Crystal record: Sr2Pb4Te5S (C2/m)

This crystal was built from SrSn2Te3 (Immm) by replacing 16.7% of the Te by S in an ordered pattern, then replacing Sn by Pb.

How was it computed?
We optimised the atoms and lattice with plane-wave HSE06 in our DFT code, keeping the symmetry. For comparison we relaxed it with r2SCAN (our DFT code) and the machine-learned potential MACE-MPA-0.

Computing times, on virtual CPUs of a shared AMD EPYC server
Method | k-points | One run
HSE06 (our DFT code) | 2×2×2 | 81 s on 1 CPU
r2SCAN (our DFT code) | 4×3×4 | 1.7 min on 1 CPU
r2SCAN+rVV10 (VASP) | 4×3×4 | not given
mBEEF (VASP) | 4×3×4 | not given
DD-RSH-CAM (VASP) | 2×2×2 | not given
MACE-MPA-0 | n/a | under 1 s on 1 CPU
One run is the wall time to compute the 12-atom cell from scratch, at fixed geometry with those k-points, plus any analysis of its bands, orbitals and charges, which differs between methods. One run of DD-RSH-CAM (VASP) leaves out the run for its permittivity. Semilocal runs correct the energies, forces and stresses of HSE06 (our DFT code) for a coarse k-mesh, and a single run's time leaves them out.

Spin-orbit coupling is left out of the properties listed below, though the crystal holds Pb and Te. The formation energy's elemental references include the S8 molecule. The HSE06 k-mesh is coarse, which can put its gap about 0.05 eV off.

What does the calculation predict?
Property | HSE06 | r2SCAN | MACE-MPA-0
Band gap (eV) | 1.69 | 1.53 | n/a
Formation energy (eV/atom) | −0.968 | −1.037 | −0.891
Volume per atom (Å³) | 34.16 | 34.40 | 34.80
Bulk modulus (GPa) | n/a | n/a | 37

In HSE06 the gap is indirect. LDA in the program VASP disagrees on the band gap, giving 1.05 eV.

What is known of its stability?
At 0 K, HSE06 finds it unstable, with imaginary vibration at the zone centre (down to 27i cm⁻¹), though PBEsol in our DFT code finds no imaginary vibration at the zone centre.

Where are the atoms?
The crystal is monoclinic (C2/m). Its primitive cell in extended XYZ format, in Å:
12
Lattice="4.5923 6.4673 0 4.5896 -6.4654 0 -2.2961 -3.2337 -6.9047" pbc="T T T"
Sr 4.617 -6.253 0
Sr 4.563 -0.211 0
Pb 2.357 -3.229 -2.199
Pb 6.824 -3.235 -2.199
Pb 4.528 -6.469 -4.706
Pb 4.653 0.005 -4.706
S 4.59 -3.232 0
Te 4.592 3.234 0
Te 4.59 -3.232 -4.567
Te -0.001 -3.233 -4.481
Te 6.886 0.001 -2.338
Te 2.295 0 -2.424